Relaxed structures: TiAl2

In TiAl2, every Ti atom was replaced by Ni or Cu. Each began in the structure of TiAl2, and the atoms and the lattice relaxed within its symmetry.

TiAl2 (Cmcm), relaxed in PBE (Quantum ESPRESSO):
{"group": "Cmcm", "cell": {"a": 3.968, "b": 12.951, "c": 3.787}, "sites": [["Al", "4c", 0, 0.0776, 0.25], ["Al", "4c", 0, 0.2489, 0.75], ["Ti", "4c", 0, 0.4163, 0.25]]}

NiAl2 (Cmcm), relaxed in PBE (Quantum ESPRESSO):
{"group": "Cmcm", "cell": {"a": 3.557, "b": 11.681, "c": 3.897}, "sites": [["Al", "4c", 0, 0.2526, 0.75], ["Al", "4c", 0, 0.4266, 0.25], ["Ni", "4c", 0, 0.0947, 0.25]]}

CuAl2 (Cmcm), relaxed in PBE (Quantum ESPRESSO):
{"group": "Cmcm", "cell": {"a": 3.822, "b": 11.717, "c": 3.925}, "sites": [["Al", "4c", 0, 0.0779, 0.75], ["Al", "4c", 0, 0.248, 0.25], ["Cu", "4c", 0, 0.415, 0.75]]}

CuAl2 (Cmcm), relaxed in LDA (SIESTA):
{"group": "Cmcm", "cell": {"a": 3.737, "b": 11.499, "c": 3.853}, "sites": [["Al", "4c", 0, 0.078, 0.75], ["Al", "4c", 0, 0.248, 0.25], ["Cu", "4c", 0, 0.4171, 0.75]]}

CuAl2 (Cmcm), held on the lattice of TiAl2, relaxed in PBEsol (VASP):
{"group": "Cmcm", "cell": {"a": 3.939, "b": 12.829, "c": 3.76}, "sites": [["Al", "4c", 0, 0.0795, 0.25], ["Al", "4c", 0, 0.2529, 0.75], ["Cu", "4c", 0, 0.4206, 0.25]]}

CuAl2 (Cmcm), held on the lattice of TiAl2, relaxed in PBE (Quantum ESPRESSO):
{"group": "Cmcm", "cell": {"a": 3.967, "b": 12.952, "c": 3.787}, "sites": [["Al", "4c", 0, 0.0794, 0.25], ["Al", "4c", 0, 0.2523, 0.75], ["Cu", "4c", 0, 0.4176, 0.25]]}
